Crystal record: Tb6Co2Ga (Immm)

The starting structure is Materials Project mp-1188624.

Method
VASP relaxed the atoms and the lattice in PBE, with PBE PAW potentials (Co, Ga_d, Tb_3), a 520 eV cutoff, Gaussian smearing of 0.1 eV and 4×4×4 k-points along the computed cell's own vectors. The spins are collinear and spin–orbit coupling is left out, so no moment has an orbital part. An atom's moment is the part within a sphere round it, so the atoms' moments needn't add up to the cell's.

Computing times, on virtual CPUs of a shared Intel Xeon server
Method | k-points | Work | Runs | Total CPU time
PBE (VASP) | 4×4×4 | 1 cell of 18 atoms, relaxed | 4 | 7.3 h
A total includes any relaxation, mostly from another method's geometry, and further runs for band edges, spin states, other properties or references, whose cells and meshes can differ.

The 4f electrons of Tb are frozen in the core, as in Tb³⁺, so no computed moment includes theirs. By Hund's rules the free ion has 9 μB, from spin and orbit together, and a crystal's field can lower that. The PBE formation energy is against the pure elements, each relaxed by the same method, and has no fitted corrections. In a test on known compounds, such values lay typically 0.05 eV per atom from measured enthalpies, and over 0.18 in one case of ten. It doesn't show whether the crystal is stable against other compounds.

Structure
The crystal is orthorhombic (Immm). Its 18-atom cell in fractional coordinates:
a, b, c = 8.307, 8.307, 8.307 Å; α, β, γ = 112.04°, 109.37°, 107.04°
Co 0.664 0.5 0.164
Co 0.336 0.5 0.836
Co 0.8862 0.8862 0
Co 0.1138 0.1138 0
Ga 0 0.5 0.5
Ga 0.5 0 0.5
Tb 0.0412 0.7382 0.303
Tb 0.9588 0.2618 0.697
Tb 0.5648 0.2618 0.303
Tb 0.4352 0.7382 0.697
Tb 0.674 0.8613 0.1873
Tb 0.326 0.5133 0.1873
Tb 0.326 0.1387 0.8127
Tb 0.674 0.4867 0.8127
Tb 0.1807 0.2194 0.4001
Tb 0.8193 0.2194 0.0388
Tb 0.1807 0.7806 0.9612
Tb 0.8193 0.7806 0.5999

Spin moments in μB, without the 4f electrons of Tb, in the same order of atoms:
PBE: 0.00 0.00 0.00 0.00 0.00 0.00 0.00 0.00 0.00 0.00 0.00 0.00 0.00 0.00 0.00 0.00 0.00 0.00

Results
Net spin moment of the 18-atom cell, without the 4f electrons of Tb: PBE gives 0.00 μB
Formation energy: PBE gives −0.276 eV/atom
Volume: PBE gives 24.47 Å³ per atom

In PBE the state given has no atom with a moment of 0.1 μB or more, and no gap or one of under 0.1 eV. Its spins started with sizes of 2.5 μB on Co. The crystal was first relaxed from a start with parallel spins, and two other patterns of signs were then tried at that geometry. Both ended with much the same moments as the first. An order that wasn't tried may lie lower. The relaxation kept the symmetry of the atoms and their starting spins. Any distortions of under 0.02 Å were then averaged out.